Relaxed structures: PbO

Sheets with different numbers of (001) layers were taken from layered PbO, stacked as in the bulk. Each sheet stands free in vacuum, and its atoms and in-plane lattice relaxed.

A sheet of PbO (P4/nmm), 4 layers, relaxed in rev-vdW-DF2 (VASP):
16
Lattice="4.0216 0 0 0 4.0216 0 0 0 30.4978" pbc="T T F"
Pb 2.011 0 6.432
O 0 0 7.632
O 2.011 2.011 7.632
Pb 0 2.011 8.83
Pb 2.011 0 11.522
O 0 0 12.717
O 2.011 2.011 12.717
Pb 0 2.011 13.912
Pb 2.011 0 16.586
O 0 0 17.781
O 2.011 2.011 17.781
Pb 0 2.011 18.975
Pb 2.011 0 21.668
O 0 0 22.866
O 2.011 2.011 22.866
Pb 0 2.011 24.066
